Relaxed structures: HfVAlC

The Hf and V atoms of HfVAlC were arranged in different patterns on the sites that they share. All patterns used one cell of 16 atoms with 8 of these sites, and the atoms and the lattice relaxed.

HfVAlC (P-3m1), P-3m1 order with 0% unlike pairs, relaxed in PBE (GPAW):
{"group": "P-3m1", "cell": {"a": 3.134, "c": 13.654}, "sites": [["Al", "2d", "1/3", "2/3", 0.7706], ["C", "1a", 0, 0, 0], ["C", "1b", 0, 0, 0.5], ["Hf", "2d", "1/3", "2/3", 0.4043], ["V", "2d", "1/3", "2/3", 0.0741]]}

HfVAlC (P-3m1), P-3m1 order with 25% unlike pairs, relaxed in PBE (GPAW):
{"group": "P-3m1", "cell": {"a": 3.118, "c": 27.454}, "sites": [["Al", "2d", "1/3", "2/3", 0.3862], ["Al", "2d", "1/3", "2/3", 0.865], ["C", "1a", 0, 0, 0], ["C", "1b", 0, 0, 0.5], ["C", "2c", 0, 0, 0.2713], ["Hf", "2d", "1/3", "2/3", 0.0477], ["Hf", "2d", "1/3", "2/3", 0.2224], ["V", "2d", "1/3", "2/3", 0.5372], ["V", "2d", "1/3", "2/3", 0.6904]]}
